Relaxed structures: HfZrN2

Films of HfZrN2 with (010) faces were cut to different thicknesses. Each has the bulk's composition, and bare surfaces. Indices refer to the conventional cell of the ordered crystal (C2/m). On the hexagonal axes of the simpler crystal in which Zr and Hf aren't told apart, (010) is of the type {11-20}. The in-plane lattice was held at the bulk's, and all atoms relaxed.

HfZrN2 (C2/m), relaxed in r2SCAN (VASP):
{"group": "C2/m", "cell": {"a": 12.191, "b": 3.161, "c": 5.477, "beta": 116.68}, "sites": [["Hf", "4i", 0.1245, 0.5, 0.2916], ["N", "2a", 0, 0, 0], ["N", "2d", 0, 0.5, 0.5], ["N", "4i", 0.2487, 0, 0.2575], ["Zr", "4i", 0.1256, 0, 0.792]]}

The (010) surface of HfZrN2 (C2/m), 4.7 Å film, relaxed in r2SCAN (VASP):
24
Lattice="10.8949 -0.0003 0 -0.0015 5.4769 0 0 0 16.142" pbc="T T F"
Zr 4.069 1.21 6.561
Hf 9.547 1.2 6.597
N -0.001 2.738 6.59
N 5.447 2.738 6.629
N 8.148 2.675 6.606
N 2.745 2.802 6.606
Hf 1.346 4.277 6.597
Zr 6.824 4.267 6.561
N 0 0 8.071
N 5.447 0 8.071
N 8.183 0.029 8.071
Zr 1.367 1.78 8.071
Hf 6.806 1.761 8.071
Hf 4.087 3.715 8.071
Zr 9.526 3.697 8.071
N 2.71 5.448 8.071
Hf 9.547 1.2 9.545
N 5.447 2.738 9.513
N 8.148 2.675 9.536
N 2.745 2.802 9.536
Hf 1.346 4.277 9.545
Zr 4.069 1.21 9.581
N -0.001 2.738 9.553
Zr 6.824 4.267 9.581

The (010) surface of HfZrN2 (C2/m), 4.7 Å film, relaxed in PBEsol (VASP):
24
Lattice="10.8178 -0.0005 0 -0.0016 5.4442 0 0 0 16.142" pbc="T T F"
Zr 4.048 1.181 6.567
Hf 9.473 1.181 6.602
N -0.001 2.722 6.598
N 5.408 2.722 6.628
N 8.089 2.67 6.61
N 2.727 2.774 6.61
Hf 1.343 4.263 6.602
Zr 6.768 4.262 6.567
N 0 0 8.071
N 5.409 0 8.071
N 8.125 0.03 8.071
Hf 6.753 1.748 8.071
Zr 1.363 1.762 8.071
Hf 4.063 3.695 8.071
Zr 9.453 3.682 8.071
N 2.691 5.414 8.071
Hf 9.473 1.181 9.54
N -0.001 2.722 9.544
N 5.408 2.722 9.514
N 8.089 2.67 9.532
N 2.727 2.774 9.532
Hf 1.343 4.263 9.54
Zr 4.048 1.181 9.575
Zr 6.768 4.262 9.575

The (010) surface of HfZrN2 (C2/m), 6.3 Å film, relaxed in r2SCAN (VASP):
32
Lattice="10.8949 -0.0003 0 -0.0015 5.4769 0 0 0 17.7131" pbc="T T F"
Zr 4.061 1.207 6.519
Zr 6.832 4.269 6.519
Hf 9.555 1.18 6.616
Hf 1.339 4.297 6.616
N -0.001 2.738 6.679
N 5.447 2.738 6.67
N 8.157 2.687 6.669
N 2.737 2.79 6.669
N 5.447 0 7.851
N 8.181 0.032 7.908
N 2.712 5.445 7.908
N 0 0 7.957
Zr 1.372 1.794 8.108
Hf 6.8 1.772 8.064
Hf 4.093 3.704 8.064
Zr 9.521 3.683 8.108
Zr 4.074 0.945 9.605
Hf 9.541 0.966 9.649
Hf 1.352 4.511 9.649
Zr 6.819 4.532 9.605
N 5.447 2.738 9.756
N 8.16 2.706 9.805
N 2.733 2.771 9.805
N -0.001 2.738 9.862
N 0 0 11.043
N 5.447 0 11.034
N 8.185 0.051 11.044
N 2.708 5.425 11.044
Hf 6.787 1.558 11.097
Hf 4.106 3.919 11.097
Zr 1.385 1.531 11.194
Zr 9.508 3.946 11.194

The (010) surface of HfZrN2 (C2/m), 6.3 Å film, relaxed in PBEsol (VASP):
32
Lattice="10.8178 -0.0005 0 -0.0016 5.4442 0 0 0 17.7131" pbc="T T F"
Zr 4.037 1.176 6.535
Zr 6.779 4.268 6.535
Hf 9.483 1.156 6.611
Hf 1.333 4.288 6.611
N -0.001 2.722 6.672
N 5.408 2.722 6.674
N 8.099 2.678 6.671
N 2.717 2.766 6.671
N 5.409 0 7.903
N 8.123 0.029 7.944
N 2.693 5.415 7.944
N 0 0 7.98
Zr 1.361 1.775 8.1
Hf 6.752 1.758 8.07
Hf 4.064 3.686 8.07
Zr 9.455 3.668 8.1
Zr 4.047 0.947 9.613
Hf 9.474 0.963 9.643
Hf 1.342 4.48 9.643
Zr 6.769 4.497 9.613
N 5.408 2.722 9.733
N -0.001 2.722 9.81
N 8.103 2.693 9.769
N 2.713 2.751 9.769
N 0 0 11.039
N 5.409 0 11.041
N 8.127 0.043 11.042
N 2.69 5.4 11.042
Hf 6.743 1.566 11.102
Hf 4.074 3.878 11.102
Zr 1.371 1.546 11.178
Zr 9.445 3.898 11.178

The (010) surface of HfZrN2 (C2/m), 7.9 Å film, relaxed in r2SCAN (VASP):
40
Lattice="10.8949 -0.0003 0 -0.0015 5.4769 0 0 0 19.2841" pbc="T T F"
Zr 4.07 1.198 6.524
Zr 6.824 4.279 6.524
Hf 9.547 1.174 6.593
N -0.001 2.738 6.629
N 8.143 2.669 6.641
N 2.751 2.807 6.641
Hf 1.346 4.303 6.593
N 5.447 2.738 6.665
N 5.447 0 7.924
N 0 0 7.991
N 8.179 0.033 7.963
N 2.715 5.444 7.963
Zr 1.373 1.81 8.063
Hf 6.801 1.791 8.071
Hf 4.092 3.685 8.071
Zr 9.521 3.666 8.063
Zr 4.08 0.937 9.642
Hf 9.538 0.937 9.642
N -0.001 2.738 9.642
N 5.447 2.738 9.642
N 8.157 2.685 9.642
N 2.736 2.792 9.642
Hf 1.355 4.54 9.642
Zr 6.813 4.54 9.642
Zr 1.373 1.81 11.221
Hf 6.801 1.791 11.214
Hf 4.092 3.685 11.214
Zr 9.521 3.666 11.221
N 0 0 11.293
N 8.179 0.033 11.321
N 2.715 5.444 11.321
N 5.447 0 11.36
N 5.447 2.738 12.619
N 8.143 2.669 12.643
N 2.751 2.807 12.643
Hf 9.547 1.174 12.691
N -0.001 2.738 12.655
Hf 1.346 4.303 12.691
Zr 4.07 1.198 12.76
Zr 6.824 4.279 12.76

The (010) surface of HfZrN2 (C2/m), 7.9 Å film, relaxed in PBEsol (VASP):
40
Lattice="10.8178 -0.0005 0 -0.0016 5.4442 0 0 0 19.2841" pbc="T T F"
Zr 4.043 1.167 6.542
Zr 6.773 4.276 6.542
Hf 9.479 1.152 6.599
N -0.001 2.722 6.638
N 8.086 2.664 6.648
N 2.73 2.78 6.648
Hf 1.337 4.292 6.599
N 5.408 2.722 6.668
N 0 0 8.011
N 5.409 0 7.967
N 8.12 0.029 7.992
N 2.696 5.414 7.992
Zr 1.364 1.792 8.071
Hf 6.751 1.776 8.077
Hf 4.065 3.667 8.077
Zr 9.452 3.652 8.071
Zr 4.053 0.927 9.642
Hf 9.469 0.929 9.642
N -0.001 2.722 9.642
N 5.408 2.722 9.642
N 8.1 2.678 9.642
N 2.716 2.766 9.642
Hf 1.347 4.514 9.642
Zr 6.763 4.516 9.642
Zr 1.364 1.792 11.213
Hf 6.751 1.776 11.207
Hf 4.065 3.667 11.207
Zr 9.452 3.652 11.213
N 0 0 11.273
N 5.409 0 11.317
N 8.12 0.029 11.292
N 2.696 5.414 11.292
N -0.001 2.722 12.646
N 5.408 2.722 12.617
N 8.086 2.664 12.636
N 2.73 2.78 12.636
Zr 4.043 1.167 12.742
Hf 9.479 1.152 12.685
Hf 1.337 4.292 12.685
Zr 6.773 4.276 12.742
